Relaxed structures: RbAuSe

Shear strain was applied to RbAuSe between [001] and [010]. The strain is the decrease of the right angle between them, in hundredths of a radian. Only the atoms relaxed in the strained cells.

RbAuSe (Cmcm), relaxed in PBE (VASP):
{"group": "Cmcm", "cell": {"a": 6.947, "b": 8.418, "c": 7.298}, "sites": [["Au", "4a", 0, 0, 0], ["Rb", "4c", 0, 0.365, 0.75], ["Se", "4c", 0, 0.1944, 0.25]]}

RbAuSe (Cmcm), +1.5% shear strain between [001] and [010], relaxed in PBE (VASP):
{"group": "C2/m", "cell": {"a": 8.418, "b": 6.947, "c": 7.298, "beta": 90.86}, "sites": [["Au", "2a", 0, 0, 0], ["Au", "2c", 0, 0, 0.5], ["Rb", "4i", 0.1348, 0.5, 0.7506], ["Se", "4i", 0.1945, 0, 0.7531]]}

RbAuSe (Cmcm), +3% shear strain between [001] and [010], relaxed in PBE (VASP):
{"group": "C2/m", "cell": {"a": 8.419, "b": 6.947, "c": 7.299, "beta": 91.72}, "sites": [["Au", "2a", 0, 0, 0], ["Au", "2c", 0, 0, 0.5], ["Rb", "4i", 0.1344, 0.5, 0.7511], ["Se", "4i", 0.1945, 0, 0.7563]]}

RbAuSe (Cmcm), +4.5% shear strain between [001] and [010], relaxed in PBE (VASP):
{"group": "C2/m", "cell": {"a": 8.42, "b": 6.947, "c": 7.3, "beta": 92.58}, "sites": [["Au", "2a", 0, 0, 0], ["Au", "2c", 0, 0, 0.5], ["Rb", "4i", 0.1337, 0.5, 0.7517], ["Se", "4i", 0.1945, 0, 0.7594]]}
